Computed properties of CaPbTe2 (R-3m)

The starting structure is that of PbTe (Fm-3m), with 1/2 of the Pb replaced by Ca in one ordered arrangement.

Method
PBEsol: plane-wave DFT (VASP), gave the structure
PBE0@PBE: hybrid DFT (GPAW), at the PBEsol geometry
PET-OMat-S: machine-learned potential, relaxed for itself
TPSS: meta-GGA DFT (VASP), at the PBEsol geometry

Computing times, on virtual CPUs of a shared server
Method | k-points | One run
PBEsol (VASP) | 7×7×7 | not given
TPSS (VASP) | 7×7×7 | not given
PBE0@PBE (GPAW) | 4×4×4 | 4.1 min on 2 CPUs
PET-OMat-S | n/a | under 1 s on 1 CPU
One run is the wall time to compute the 4-atom cell from scratch, at fixed geometry with those k-points, plus any analysis of its bands, orbitals and charges, which differs between methods.

Spin-orbit coupling is left out of the properties listed below, though the crystal holds Pb and Te.

Properties
Property | Method and value
Band gap (eV) | PBEsol gives 1.40, PBE0@PBE gives 2.57, TPSS gives 1.58
Formation energy (eV/atom) | PBEsol gives −0.989, PET-OMat-S gives −1.016
Volume per atom (Å³) | PBEsol gives 32.64, PET-OMat-S gives 34.37
Bulk modulus (GPa) | PBEsol gives 42, PET-OMat-S gives 37
Harmonic-mean electron mass (m_e) | PBEsol gives 0.183
Harmonic-mean hole mass (m_e) | PBEsol gives 0.25
Shear modulus (GPa) | PBEsol gives 24, PET-OMat-S gives 21
Highest TO phonon at Γ (cm⁻¹) | PBEsol gives 176, PET-OMat-S gives 168

In PBEsol the gap is direct; the valence edge is mainly Te p and Pb s; the conduction edge is mainly Pb p and Te s.

Stability
At 0 K, PBEsol finds no imaginary vibration at the zone centre.

Structure
The crystal is trigonal (R-3m). Its primitive cell in fractional coordinates:
a, b, c = 4.507, 4.507, 7.864 Å; α, β, γ = 106.65°, 90°, 120°
Ca 0 0 0
Te 0.7475 0.4949 0.2424
Te 0.2525 0.5051 0.7576
Pb 0.5 0 0.5

Ca has 6 Te at 3.16 Å.